YSc2In2N5 (I4/mmm)

The starting structure is that of ScN (Fm-3m), with 1/5 of the Sc replaced by Y and 2/5 of the Sc replaced by In in one ordered arrangement.

How was it computed?
The geometry is from r2SCAN (VASP, 520 eV cutoff) under symmetry constraints. Single-point runs followed with the hybrid HSE06 (VASP). Values from PBEsol (VASP) follow a separate relaxation.

Computing times, on virtual CPUs of a shared Intel Xeon server
Method | k-points | One run
r2SCAN (VASP) | 8×8×8 | 4.1 min on 2 CPUs
PBEsol (VASP) | 8×8×8 | 3.7 min on 1 CPU
HSE06 (VASP) | 4×4×4 | 12 min on 16 CPUs
One run is the wall time to compute the 10-atom cell from scratch, at fixed geometry with those k-points, plus any analysis of its bands, orbitals and charges, which differs between methods.

What does the calculation predict?
Property | Method and value
Band gap (eV) | r2SCAN gives 0.95, HSE06 gives 1.68, PBEsol gives 0.43
Formation energy (eV/atom) | r2SCAN gives −1.221, PBEsol gives −1.100
Volume per atom (Å³) | r2SCAN gives 12.67, PBEsol gives 12.46
Bulk modulus (GPa) | PBEsol gives 183
Harmonic-mean electron mass (m_e) | r2SCAN gives 0.375, PBEsol gives 0.318
Harmonic-mean hole mass (m_e) | r2SCAN gives 0.37, PBEsol gives 0.31

In r2SCAN the gap is direct; the valence edge is mainly N p; the conduction edge is mainly Sc d.

What is known of its stability?
At 0 K, PBEsol finds no imaginary vibration at the zone centre.

Where are the atoms?
The crystal is tetragonal (I4/mmm). Its primitive cell in extended XYZ format, in Å:
10
Lattice="0 -3.3 0 -3.3 0 0 1.65 -1.65 -11.6388" pbc="T T T"
N -1.65 -1.65 -9.192
N 0 -3.3 -6.898
N -1.65 -1.65 -4.741
N 0 -3.3 -2.447
N -1.65 -1.65 0
Sc -1.65 -1.65 -6.935
Sc 0 -3.3 -4.704
Y 0 0 0
In 0 -3.3 -9.21
In -1.65 -1.65 -2.429

Y has 6 N at 2.33 to 2.45 Å; Sc has 6 N at 2.19 to 2.33 Å; In has 6 N at 2.31 to 2.43 Å.